Relaxed structures: ScN

In ScN, a fraction x of the N atoms was replaced by P. Every composition used one cell of 8 atoms with 4 of these sites, and the atoms and the lattice relaxed.

ScN (Fm-3m), relaxed in rSCAN (VASP):
{"group": "Fm-3m", "cell": {"a": 4.504}, "sites": [["N", "4b", 0, 0, 0.5], ["Sc", "4a", 0, 0, 0]]}

ScN (Fm-3m), relaxed in r2SCAN-L (VASP):
{"group": "Fm-3m", "cell": {"a": 4.498}, "sites": [["N", "4b", 0, 0, 0.5], ["Sc", "4a", 0, 0, 0]]}

Sc4PN3 (Pm-3m), unstable to distortion according to a learned potential, relaxed in r2SCAN (VASP):
{"group": "Pm-3m", "cell": {"a": 4.751}, "sites": [["N", "3d", 0, 0, 0.5], ["P", "1b", 0.5, 0.5, 0.5], ["Sc", "1a", 0, 0, 0], ["Sc", "3c", 0, 0.5, 0.5]]}

Sc4PN3 (Pm-3m), unstable to distortion according to a learned potential, relaxed in PBEsol (VASP):
{"group": "Pm-3m", "cell": {"a": 4.704}, "sites": [["N", "3d", 0, 0, 0.5], ["P", "1b", 0.5, 0.5, 0.5], ["Sc", "1a", 0, 0, 0], ["Sc", "3c", 0, 0.5, 0.5]]}

Sc2PN (P4/mmm), relaxed in r2SCAN (VASP):
{"group": "P4/mmm", "cell": {"a": 3.501, "c": 4.997}, "sites": [["N", "1c", 0.5, 0.5, 0], ["P", "1b", 0, 0, 0.5], ["Sc", "1a", 0, 0, 0], ["Sc", "1d", 0.5, 0.5, 0.5]]}

Sc2PN (P4/mmm), relaxed in PBEsol (VASP):
{"group": "P4/mmm", "cell": {"a": 3.462, "c": 4.944}, "sites": [["N", "1c", 0.5, 0.5, 0], ["P", "1b", 0, 0, 0.5], ["Sc", "1a", 0, 0, 0], ["Sc", "1d", 0.5, 0.5, 0.5]]}

Sc2PN (P4/mmm), relaxed in rSCAN (VASP):
{"group": "P4/mmm", "cell": {"a": 3.493, "c": 4.99}, "sites": [["N", "1c", 0.5, 0.5, 0], ["P", "1b", 0, 0, 0.5], ["Sc", "1a", 0, 0, 0], ["Sc", "1d", 0.5, 0.5, 0.5]]}

Sc2PN (P4/mmm), relaxed in r2SCAN-L (VASP):
{"group": "P4/mmm", "cell": {"a": 3.492, "c": 4.976}, "sites": [["N", "1c", 0.5, 0.5, 0], ["P", "1b", 0, 0, 0.5], ["Sc", "1a", 0, 0, 0], ["Sc", "1d", 0.5, 0.5, 0.5]]}

Sc2PN (P4/mmm), relaxed in LDA (SIESTA):
{"group": "P4/mmm", "cell": {"a": 3.428, "c": 4.894}, "sites": [["N", "1c", 0.5, 0.5, 0], ["P", "1b", 0, 0, 0.5], ["Sc", "1a", 0, 0, 0], ["Sc", "1d", 0.5, 0.5, 0.5]]}

Sc4P3N (Pm-3m), unstable to distortion according to a learned potential, relaxed in r2SCAN (VASP):
{"group": "Pm-3m", "cell": {"a": 5.158}, "sites": [["N", "1a", 0, 0, 0], ["P", "3c", 0, 0.5, 0.5], ["Sc", "1b", 0.5, 0.5, 0.5], ["Sc", "3d", 0, 0, 0.5]]}

Sc4P3N (Pm-3m), unstable to distortion according to a learned potential, relaxed in PBEsol (VASP):
{"group": "Pm-3m", "cell": {"a": 5.094}, "sites": [["N", "1a", 0, 0, 0], ["P", "3c", 0, 0.5, 0.5], ["Sc", "1b", 0.5, 0.5, 0.5], ["Sc", "3d", 0, 0, 0.5]]}

ScP (Fm-3m), relaxed in r2SCAN (VASP):
{"group": "Fm-3m", "cell": {"a": 5.325}, "sites": [["P", "4b", 0, 0, 0.5], ["Sc", "4a", 0, 0, 0]]}

ScP (Fm-3m), relaxed in rSCAN (VASP):
{"group": "Fm-3m", "cell": {"a": 5.313}, "sites": [["P", "4b", 0, 0, 0.5], ["Sc", "4a", 0, 0, 0]]}

ScP (Fm-3m), relaxed in r2SCAN-L (VASP):
{"group": "Fm-3m", "cell": {"a": 5.304}, "sites": [["P", "4b", 0, 0, 0.5], ["Sc", "4a", 0, 0, 0]]}
